Relaxed structures: Ga2AlBN4

In Ga2AlBN4, every Al atom was replaced by Sc, In or Sb. Each began in the structure of Ga2AlBN4, and the atoms and the lattice relaxed within its symmetry.

Ga2ScBN4 (P-6m2), unstable to distortion according to a learned potential, relaxed in rev-vdW-DF2 (VASP):
{"group": "P-6m2", "cell": {"a": 3.188, "c": 13.727}, "sites": [["B", "1b", 0, 0, 0.5], ["Ga", "2g", 0, 0, 0.263], ["N", "1c", "1/3", "2/3", 0], ["N", "1d", "1/3", "2/3", 0.5], ["N", "2i", "2/3", "1/3", 0.2573], ["Sc", "1a", 0, 0, 0]]}

Ga2InBN4 (P-6m2), unstable to distortion according to a learned potential, relaxed in rev-vdW-DF2 (VASP):
{"group": "P-6m2", "cell": {"a": 3.222, "c": 13.783}, "sites": [["B", "1b", 0, 0, 0.5], ["Ga", "2g", 0, 0, 0.2614], ["In", "1a", 0, 0, 0], ["N", "1c", "1/3", "2/3", 0], ["N", "1d", "1/3", "2/3", 0.5], ["N", "2i", "2/3", "1/3", 0.2574]]}

Ga2SbBN4 (P-6m2), held on the lattice of Ga2AlBN4, relaxed in rev-vdW-DF2 (VASP):
{"group": "P-6m2", "cell": {"a": 3.06, "c": 13.991}, "sites": [["B", "1b", 0, 0, 0.5], ["Ga", "2g", 0, 0, 0.2272], ["N", "1c", "1/3", "2/3", 0], ["N", "1d", "1/3", "2/3", 0.5], ["N", "2i", "2/3", "1/3", 0.2406], ["Sb", "1a", 0, 0, 0]]}
